Crystal record: ZrHf2Nb2N5 (Imm2)

This crystal was derived from ZrTi2Nb2N5 (Imm2; itself made from TiN by substitution) by replacing Ti by Hf.

PBE: plane-wave DFT, gave the structure
PET-OMat-S: machine-learned potential, relaxed for itself

Computing times, on virtual CPUs of a shared Intel Xeon (Granite Rapids) server
Method | k-points | One run
PBE | 10×10×10 | 5.6 min on 2 CPUs
r2SCAN | 10×10×10 | 7.7 min on 1 CPU
PET-OMat-S | n/a | under 1 s on 1 CPU
One run is the wall time to compute the 10-atom cell from scratch, at fixed geometry with those k-points, plus any analysis of its bands, orbitals and charges, which differs between methods.

A machine-learned potential finds that this structure, once disturbed, distorts and gains at least 14 meV per atom. The density of states is a broadened average over interpolated bands, and can be 20% or more from the value at the Fermi level itself.

The crystal is orthorhombic (Imm2). Its primitive cell in POSCAR format:
ZrHf2Nb2N5
1.0
-3.1889 0 0
0 4.51 0
1.5945 -2.255 -7.9634
N Hf Zr Nb
5 2 1 2
Direct
0.2022 0.7022 0.4044
0.7991 0.2991 0.5982
0.4008 0.9008 0.8016
0.9971 0.4971 0.9943
0.6005 0.1005 0.2011
0.1994 0.1994 0.3988
0.8039 0.8039 0.6078
0.5962 0.5962 0.1925
0.9995 0.9995 0.9989
0.4012 0.4012 0.8024

At 0 K, PET-OMat-S finds it unstable, with imaginary vibration at the zone centre (down to 158i cm⁻¹).

Property | PBE | PET-OMat-S
Formation energy (eV/atom) | −1.400 | −1.473
Volume per atom (Å³) | 11.45 | 11.52
Density of states at E_F (states/eV per atom) | 0.40 | n/a

It has no band gap in PBE, and the states at the Fermi level are mainly Nb d and Hf d.